Relaxed structures: Ba2ScTaO6

A uniaxial stress strained Ba2ScTaO6 along [010]. Positive strain is tensile. Indices refer to the conventional cell of the ordered crystal (Amm2). On the tetragonal axes of the simpler crystal in which Ba and Ta aren't told apart, [010] is of the type <110>. The atoms and the rest of the lattice relaxed, so that the only stress is the imposed one.

Ba2ScTaO6 (Amm2), -0.5% uniaxial strain along [010], relaxed in PBE (VASP):
{"group": "Amm2", "cell": {"a": 8.407, "b": 5.847, "c": 5.89}, "sites": [["Ba", "4c", 0.2291, 0, 0.0009], ["O", "4c", 0.267, 0, 0.4879], ["O", "4d", 0, 0.2493, 0.7455], ["O", "4e", 0.5, 0.2471, 0.7402], ["Sc", "2a", 0, 0, 0.4958], ["Ta", "2b", 0.5, 0, 0.5149]]}

Ba2ScTaO6 (Amm2), +0.5% uniaxial strain along [010], relaxed in PBE (VASP):
{"group": "Amm2", "cell": {"a": 8.38, "b": 5.906, "c": 5.886}, "sites": [["Ba", "4c", 0.2291, 0, 0.0014], ["O", "4c", 0.2668, 0, 0.4864], ["O", "4d", 0, 0.2491, 0.7453], ["O", "4e", 0.5, 0.2456, 0.7402], ["Sc", "2a", 0, 0, 0.4957], ["Ta", "2b", 0.5, 0, 0.5174]]}

Ba2ScTaO6 (Amm2), +1% uniaxial strain along [010], relaxed in PBE (VASP):
{"group": "Amm2", "cell": {"a": 8.367, "b": 5.935, "c": 5.884}, "sites": [["Ba", "4c", 0.229, 0, 0.0016], ["O", "4c", 0.2667, 0, 0.4856], ["O", "4d", 0, 0.249, 0.7452], ["O", "4e", 0.5, 0.2447, 0.7402], ["Sc", "2a", 0, 0, 0.4957], ["Ta", "2b", 0.5, 0, 0.5187]]}

Ba2ScTaO6 (Amm2), +1% uniaxial strain along [010], other dimensions held, relaxed in PBE (VASP):
{"group": "Amm2", "cell": {"a": 8.393, "b": 5.935, "c": 5.888}, "sites": [["Ba", "4c", 0.229, 0, 0.0017], ["O", "4c", 0.2671, 0, 0.4858], ["O", "4d", 0, 0.2491, 0.7452], ["O", "4e", 0.5, 0.2447, 0.74], ["Sc", "2a", 0, 0, 0.4957], ["Ta", "2b", 0.5, 0, 0.5188]]}
